Trigonal In5Al2As3Sb4 from first principles

In5Al2As3Sb4 was derived from Ga5Al2As3Sb4 (R3m; itself made from GaSb by substitution) by replacing Ga by In.

Structure relaxed by r2SCAN in the program VASP. Relaxed separately: PBEsol (VASP) and the machine-learned potential PET-OMAD-S.

Computing times, on virtual CPUs of a shared Intel Xeon server
Method | k-points | One run
r2SCAN (VASP) | 7×7×7 | 5.6 min on 12 CPUs
PBEsol (VASP) | 7×7×7 | 2.8 min on 8 CPUs
PET-OMAD-S | n/a | under 1 s on 1 CPU
One run is the wall time to compute the 14-atom cell from scratch, at fixed geometry with those k-points, plus any analysis of its bands, orbitals and charges, which differs between methods.

The crystal is trigonal, R3m (No. 160, hexagonal axes), with a = 4.425 Å, c = 75.757 Å. Its sites are Al 3a (0, 0, 0.7109), 3a (0, 0, 0.2852); In 3a (0, 0, 0.0007), 3a (0, 0, 0.4262), 3a (0, 0, 0.1445), 3a (0, 0, 0.8569), 3a (0, 0, 0.5751); As 3a (0, 0, 0.6785), 3a (0, 0, 0.8221), 3a (0, 0, 0.2528); Sb 3a (0, 0, 0.3889), 3a (0, 0, 0.1071), 3a (0, 0, 0.5377), 3a (0, 0, 0.9632). Al has 1 As at 2.46 and 3 Sb at 2.69 to 2.70 Å.

At 0 K, PET-OMAD-S finds no imaginary vibration in a supercell of 56 atoms.

Method | Formation energy (eV/atom) | Volume per atom (Å³) | Bulk modulus (GPa)
r2SCAN | −0.308 | 30.59 | n/a
PBEsol | −0.134 | 30.27 | n/a
PET-OMAD-S | −0.138 | 30.19 | 47

It has no band gap in r2SCAN.